Crystal record: LuZrTaO6 (P42nm)

This crystal was built from ScZrTaO6 (P42nm) by replacing Sc by Lu.

Method
We optimised the atoms and lattice with plane-wave r2SCAN in our DFT code, keeping the symmetry. We then ran the hybrid HSE06 (our DFT code) on the result. For comparison we relaxed it with PBEsol (our DFT code) and the machine-learned potential SevenNet-l3i5.

Computing times, on virtual CPUs of a shared Intel Xeon server
Method | k-points | One run
r2SCAN (our DFT code) | 5×5×3 | 1.9 min on 1 CPU
PBEsol (our DFT code) | 5×5×3 | 76 s on 1 CPU
r2SCAN+rVV10 (our DFT code) | 5×5×3 | 66 s on 1 CPU
ωB97X (VASP) | 3×3×1 | not given
HSE06 (our DFT code) | 3×3×1 | 2.4 min on 1 CPU
HSE06+BSE (VASP) | 5×5×3 | not given
SevenNet-l3i5 | n/a | 2.5 s on 1 CPU
One run is the wall time to compute the 18-atom cell from scratch, at fixed geometry with those k-points, plus any analysis of its bands, orbitals and charges, which differs between methods. The time of a method with +BSE in its name includes its semilocal bands and screening, but not the run whose gap it borrows.

A static permittivity above about 25 can be sensitive to the pseudopotential for Ta. Programs then differ by 10 to 40%, and two that agree can share an error.

Structure
The crystal is tetragonal, P42nm (No. 102), with a = 4.869 Å, c = 9.696 Å. Its sites are O 4c (0.184, 0.184, 0.508), 4c (0.196, 0.196, 0.819), 4c (0.209, 0.209, 0.175); Lu 2a (0, 0, 0.001); Zr 2a (0, 0, 0.334); Ta 2a (0, 0, 0.668). Lu has 6 O at 2.18 to 2.22 Å; Zr has 6 O at 2.10 to 2.11 Å; Ta has 6 O at 1.99 to 2.00 Å.

Properties
Property | r2SCAN | HSE06 | PBEsol | SevenNet-l3i5
Band gap (eV) | 3.89 | 4.97 | 3.39 | n/a
Formation energy (eV/atom) | −3.540 | n/a | −3.306 | −3.266
Volume per atom (Å³) | 12.77 | n/a | 12.67 | 13.05
Mean static permittivity | 31.6 | n/a | 33.6 | n/a
Bulk modulus (GPa) | n/a | n/a | 205 | 194
Harmonic-mean electron mass (m_e) | 1.619 | n/a | 1.476 | n/a
Harmonic-mean hole mass (m_e) | 2.79 | n/a | 2.75 | n/a

In r2SCAN the gap is indirect; the valence edge is mainly O p; the conduction edge is mainly Ta d and Zr d. ωB97X typically makes a semiconductor's gap 4.2 eV too wide. The hybrid ωB97X in the program VASP disagrees on the band gap, giving 10.28 eV.

Stability
At 0 K, r2SCAN finds no imaginary vibration at the zone centre.